Crystal record: Pb4HgSeTe4 (R3m)

This crystal was derived from Pb4SnSeTe4 (R3m; itself made from Pb4SnTe5 by substitution) by replacing Sn by Hg.

Method
Structure relaxed by PBE in the program VASP. Relaxed separately: the machine-learned potential PET-OMat-S and revTPSS (VASP).

Computing times, on virtual CPUs of a shared server
Method | k-points | One run
PBE (VASP) | 6×6×6 | 4.6 min on 2 CPUs
revTPSS (VASP) | 6×6×6 | 3.4 min on 8 CPUs
PET-OMat-S | n/a | under 1 s on 1 CPU
One run is the wall time to compute the 10-atom cell from scratch, at fixed geometry with those k-points, plus any analysis of its bands, orbitals and charges, which differs between methods.

A machine-learned potential finds that this structure, once disturbed, distorts and gains at least 36 meV per atom. Spin-orbit coupling is left out of the properties listed below, though the crystal holds Hg, Pb and Te. In PBE, the conduction edge lies off the points of symmetry and was only roughly located, which at times puts the electron mass 10% or more off. In PBE, the valence edge lies off the points of symmetry and was only roughly located, which at times puts the hole mass 10% or more off.

Structure
data_Pb4HgSeTe4
_symmetry_space_group_name_H-M 'R3m'
_symmetry_Int_Tables_number 160
_cell_length_a 4.558
_cell_length_b 4.558
_cell_length_c 55.691
_cell_angle_alpha 90
_cell_angle_beta 90
_cell_angle_gamma 120
loop_
_atom_site_label
_atom_site_fract_x
_atom_site_fract_y
_atom_site_fract_z
Se1 0 0 0.3011
Hg1 0 0 0.0005
Te1 0 0 0.6924
Te2 0 0 0.4989
Te3 0 0 0.0958
Te4 0 0 0.9023
Pb1 0 0 0.6076
Pb2 0 0 0.2039
Pb3 0 0 0.8003
Pb4 0 0 0.397

Hg has 3 Se at 3.20 and 3 Te at 2.98 Å.

Properties
Property | PBE | PET-OMat-S | revTPSS
Band gap (eV) | 0.58 | n/a | 0.51
Formation energy (eV/atom) | −0.331 | −0.334 | −0.322
Volume per atom (Å³) | 33.40 | 33.43 | 31.78
Harmonic-mean electron mass (m_e) | 0.245 | n/a | n/a
Harmonic-mean hole mass (m_e) | 0.52 | n/a | 0.76

In PBE the gap is indirect; the conduction edge is mainly Hg s, Pb p and Te p. The tight-binding model GFN1-xTB disagrees on the volume per atom, giving 28.70 Å³.

Stability
At 0 K, PET-OMat-S finds a vibration that is very soft or unstable.